Relaxed structures: MgMnF6

In MgMnF6, every F atom was replaced by H, Cl or Br. Each began in the structure of MgMnF6, and the atoms and the lattice relaxed within its symmetry.

MgMnF6 (P312), spin-polarized, relaxed in WC (GPAW):
{"group": "P312", "cell": {"a": 4.794, "c": 4.503}, "sites": [["F", "6l", 0.0305, 0.3539, 0.2642], ["Mg", "1a", 0, 0, 0], ["Mn", "1d", "1/3", "2/3", 0.5]]}

MgMnF6 (P312), spin-polarized, relaxed in AM05 (SIESTA):
{"group": "P312", "cell": {"a": 4.778, "c": 4.512}, "sites": [["F", "6l", 0.0263, 0.356, 0.266], ["Mg", "1a", 0, 0, 0], ["Mn", "1d", "1/3", "2/3", 0.5]]}

MgMnBr6 (P312), spin-polarized, relaxed in WC (GPAW):
{"group": "P312", "cell": {"a": 6.267, "c": 5.845}, "sites": [["Br", "6l", 0.0052, 0.3545, 0.2636], ["Mg", "1a", 0, 0, 0], ["Mn", "1d", "1/3", "2/3", 0.5]]}

MgMnBr6 (P312), spin-polarized, relaxed in AM05 (SIESTA):
{"group": "P312", "cell": {"a": 6.284, "c": 5.829}, "sites": [["Br", "6l", 0.0046, 0.3569, 0.264], ["Mg", "1a", 0, 0, 0], ["Mn", "1d", "1/3", "2/3", 0.5]]}
